Relaxed structures: PdSO4

In PdSO4, one O atom in 32 (site 2 of 2) was replaced by H, P or As. All runs used one cell of 48 atoms, in which the atoms and the lattice relaxed.

H substituting for O (site 2 of 2) in PdSO4 (C2/c), 1 in 32, spin-polarized, relaxed in PBEsol:
48
Lattice="5.8897 0.0164 7.4091 7.3618 6.3958 -0.0363 -7.3321 6.3626 0.0415" pbc="T T T"
Pd -1.852 4.722 0.016
Pd -1.777 11.173 0.031
O -0.091 7.621 0.647
O -0.027 1.355 0.682
O -3.71 4.477 0.706
O 3.682 4.541 0.661
O 2.092 2.895 1.504
O 5.817 6.064 1.537
O -1.573 5.932 1.597
O 2.16 9.244 1.673
S 3.323 3.678 1.83
S -0.379 6.798 1.847
S 7.025 6.893 1.829
S 3.341 10.077 1.904
O 4.525 2.839 2.119
O 8.261 6.104 2.12
O 0.868 6.022 2.151
O 4.605 9.314 2.208
O 2.99 4.51 3.025
O -0.702 7.649 3.035
O 6.685 7.718 3.033
O 3.078 11.003 3.069
Pd 1.119 4.777 3.711
Pd 8.541 4.869 3.68
Pd -2.56 7.946 3.707
Pd 4.807 8.008 3.696
O 2.905 1.883 4.314
O 6.653 5.083 4.325
O -0.739 5.061 4.412
O 2.949 8.31 4.385
O 1.345 3.498 5.247
O 4.992 6.669 5.19
O -2.302 6.715 5.277
O 1.454 10.01 5.29
S 2.567 2.681 5.536
S 6.211 5.869 5.52
S -1.074 5.922 5.586
S 2.637 9.144 5.584
O 3.771 3.506 5.859
O 0.134 6.753 5.875
O 3.877 9.909 5.914
H 7.293 6.849 6.084
O 9.592 8.181 6.633
O 5.9 4.988 6.682
O 2.261 8.286 6.748
O 5.972 11.485 6.753
Pd 7.694 7.918 7.333
Pd 7.724 1.648 7.38

P substituting for O (site 2 of 2) in PdSO4 (C2/c), 1 in 32, spin-polarized, relaxed in PBEsol:
48
Lattice="5.8098 0.0795 7.3204 7.3558 6.7172 -0.0571 -7.1773 6.5119 0.0511" pbc="T T T"
Pd 1.835 1.651 0.026
Pd -1.758 4.97 0.056
O 3.602 4.671 0.602
O 0.141 7.842 0.579
O -0.029 1.312 0.686
O -3.602 4.694 0.83
O 5.671 6.412 1.393
O 2.089 2.991 1.512
O -1.464 6.267 1.556
O 2.213 9.709 1.592
S 3.311 3.809 1.791
S -0.221 7.067 1.794
S 6.927 7.138 1.755
S 3.388 10.529 1.923
O 8.086 6.241 2.047
O 4.542 3.005 2.056
O 0.975 6.229 2.128
O 4.625 9.736 2.252
O 3.016 4.648 2.99
O 6.625 7.944 2.981
O -0.525 7.964 2.955
O 3.052 11.384 3.126
Pd 8.313 5.033 3.65
Pd 1.171 4.989 3.681
Pd -2.374 8.284 3.672
Pd 4.773 8.313 3.652
O 6.356 5.131 4.164
O 2.961 2.117 4.336
O -0.683 5.332 4.349
O 2.928 8.642 4.327
O 4.945 6.921 5.099
O 1.398 3.735 5.237
O -2.168 7.045 5.238
O 1.373 10.255 5.246
S 6.146 6.054 5.35
S 2.654 2.974 5.527
S -1.008 6.159 5.548
S 2.615 9.47 5.53
P 8.082 6.945 5.599
O 3.836 3.841 5.784
O 3.826 10.298 5.816
O 0.239 6.901 5.915
O 5.878 5.294 6.617
O 5.938 12.003 6.632
O 2.316 8.602 6.709
O 9.766 8.869 6.687
Pd 11.253 5.139 7.237
Pd 7.867 8.329 7.262

As substituting for O (site 2 of 2) in PdSO4 (C2/c), 1 in 32, spin-polarized, relaxed in PBEsol:
48
Lattice="5.6849 0.1209 7.2699 7.26 6.8838 -0.0736 -7.0757 6.6597 0.123" pbc="T T T"
Pd 1.802 1.688 0.022
Pd 2.064 8.501 0.01
Pd -1.724 5.096 0.085
O 3.523 4.747 0.583
O 0.153 8.012 0.603
O -0.055 1.309 0.674
O -3.556 4.788 0.876
O 5.549 6.571 1.35
O 2.025 3.057 1.494
O -1.466 6.438 1.557
O 2.152 9.988 1.637
S 6.806 7.291 1.72
S 3.24 3.884 1.774
S -0.225 7.236 1.81
O 4.476 3.088 2.04
O 7.961 6.388 2.004
S 3.34 10.794 1.956
O 0.966 6.391 2.154
O 4.57 9.99 2.282
O 2.951 4.724 2.973
O -0.533 8.129 2.974
O 6.513 8.089 2.953
O 3.013 11.654 3.16
Pd 8.169 5.149 3.589
Pd 4.684 8.524 3.645
Pd 1.131 5.128 3.689
Pd -2.363 8.496 3.717
O 6.221 5.288 4.119
O 2.863 8.908 4.35
O 2.893 2.227 4.352
O -0.702 5.525 4.377
O 4.822 7.089 5.05
O 1.339 3.86 5.238
S 6.032 6.228 5.3
O -2.189 7.232 5.265
O 1.31 10.519 5.26
S 2.597 3.105 5.532
S -1.027 6.347 5.577
As 8.115 7.123 5.588
S 2.551 9.735 5.551
O 3.778 3.974 5.776
O 3.757 10.569 5.845
O 0.214 7.095 5.953
O 5.775 5.487 6.584
O 5.82 12.353 6.639
O 2.252 8.867 6.73
O 9.624 9.18 6.689
Pd 11.039 5.302 7.167
